Relaxed structures: Fe11Si5

The amount of In in Fe11Si5 was varied, by putting it in place of one Fe atom (next to 3 Fe and 5 Si) in cells of 32 and 16 atoms. In each cell the atoms and the lattice relaxed.

In substituting for Fe (next to 3 Fe and 5 Si) in Fe11Si5 (Pm-3m), 4.55% In, spin-polarized, relaxed in r2SCAN:
{"group": "R3m", "cell": {"a": 8.015, "c": 19.743}, "sites": [["Fe", "3a", 0, 0, 0.1278], ["Fe", "3a", 0, 0, 0.3773], ["Fe", "3a", 0, 0, 0.6231], ["Fe", "9b", 0.0052, 0.5026, 0.9998], ["Fe", "9b", 0.0061, 0.503, 0.1271], ["Fe", "9b", 0.0121, 0.5061, 0.6242], ["Fe", "9b", 0.1686, 0.3371, 0.708], ["Fe", "9b", 0.1706, 0.3411, 0.2063], ["Fe", "9b", 0.1746, 0.3491, 0.8305], ["In", "3a", 0, 0, 0.872], ["Si", "3a", 0, 0, 0.0128], ["Si", "3a", 0, 0, 0.2537], ["Si", "3a", 0, 0, 0.4996], ["Si", "3a", 0, 0, 0.7372], ["Si", "9b", 0.027, 0.5135, 0.255], ["Si", "9b", 0.1678, 0.3355, 0.0813]]}

In substituting for Fe (next to 3 Fe and 5 Si) in Fe11Si5 (Pm-3m), 4.55% In, spin-polarized, relaxed in PBEsol:
{"group": "R3m", "cell": {"a": 7.862, "c": 19.377}, "sites": [["Fe", "3a", 0, 0, 0.1254], ["Fe", "3a", 0, 0, 0.3762], ["Fe", "3a", 0, 0, 0.6239], ["Fe", "9b", 0.002, 0.501, 0.1253], ["Fe", "9b", 0.0053, 0.5027, 0.0004], ["Fe", "9b", 0.0082, 0.5041, 0.6247], ["Fe", "9b", 0.1686, 0.3373, 0.7075], ["Fe", "9b", 0.1692, 0.3384, 0.2084], ["Fe", "9b", 0.1736, 0.3472, 0.8317], ["In", "3a", 0, 0, 0.8728], ["Si", "3a", 0, 0, 0.009], ["Si", "3a", 0, 0, 0.2514], ["Si", "3a", 0, 0, 0.4986], ["Si", "3a", 0, 0, 0.7396], ["Si", "9b", 0.0227, 0.5113, 0.253], ["Si", "9b", 0.1677, 0.3353, 0.0833]]}

In substituting for Fe (next to 3 Fe and 5 Si) in Fe11Si5 (Pm-3m), 9.09% In, spin-polarized, relaxed in r2SCAN:
{"group": "R3m", "cell": {"a": 8.111, "c": 10.066}, "sites": [["Fe", "3a", 0, 0, 0.748], ["Fe", "9b", 0.0092, 0.5046, 0.7502], ["Fe", "9b", 0.1699, 0.3397, 0.586], ["Fe", "9b", 0.1724, 0.3447, 0.3396], ["In", "3a", 0, 0, 0.2543], ["Si", "3a", 0, 0, 0.5202], ["Si", "3a", 0, 0, 0.9743], ["Si", "9b", 0.0263, 0.5132, 0.492]]}

In substituting for Fe (next to 3 Fe and 5 Si) in Fe11Si5 (Pm-3m), 9.09% In, spin-polarized, relaxed in PBEsol:
{"group": "R3m", "cell": {"a": 7.953, "c": 9.891}, "sites": [["Fe", "3a", 0, 0, 0.7509], ["Fe", "9b", 0.0079, 0.504, 0.7515], ["Fe", "9b", 0.1697, 0.3395, 0.5837], ["Fe", "9b", 0.1726, 0.3453, 0.3363], ["In", "3a", 0, 0, 0.2552], ["Si", "3a", 0, 0, 0.5195], ["Si", "3a", 0, 0, 0.9843], ["Si", "9b", 0.0213, 0.5107, 0.4919]]}

In substituting for Fe (next to 3 Fe and 5 Si) in Fe11Si5 (Pm-3m), 9.09% In, spin-polarized, relaxed in HSE06:
{"group": "R3m", "cell": {"a": 8.223, "c": 10.308}, "sites": [["Fe", "3a", 0, 0, 0.7478], ["Fe", "9b", 0.0095, 0.5047, 0.7495], ["Fe", "9b", 0.1696, 0.3391, 0.5842], ["Fe", "9b", 0.1749, 0.3499, 0.3443], ["In", "3a", 0, 0, 0.2575], ["Si", "3a", 0, 0, 0.5221], ["Si", "3a", 0, 0, 0.9708], ["Si", "9b", 0.0255, 0.5127, 0.4892]]}

In substituting for Fe (next to 3 Fe and 5 Si) in Fe11Si5 (Pm-3m), 9.09% In, spin-polarized, relaxed in HSE12s (doubtful):
{"group": "R3m", "cell": {"a": 8.446, "c": 10.491}, "sites": [["Fe", "3a", 0, 0, 0.7398], ["Fe", "9b", 0.0128, 0.5064, 0.7522], ["Fe", "9b", 0.1678, 0.3355, 0.5867], ["Fe", "9b", 0.174, 0.348, 0.3404], ["In", "3a", 0, 0, 0.25], ["Si", "3a", 0, 0, 0.5078], ["Si", "3a", 0, 0, 0.971], ["Si", "9b", 0.0333, 0.5167, 0.4978]]}
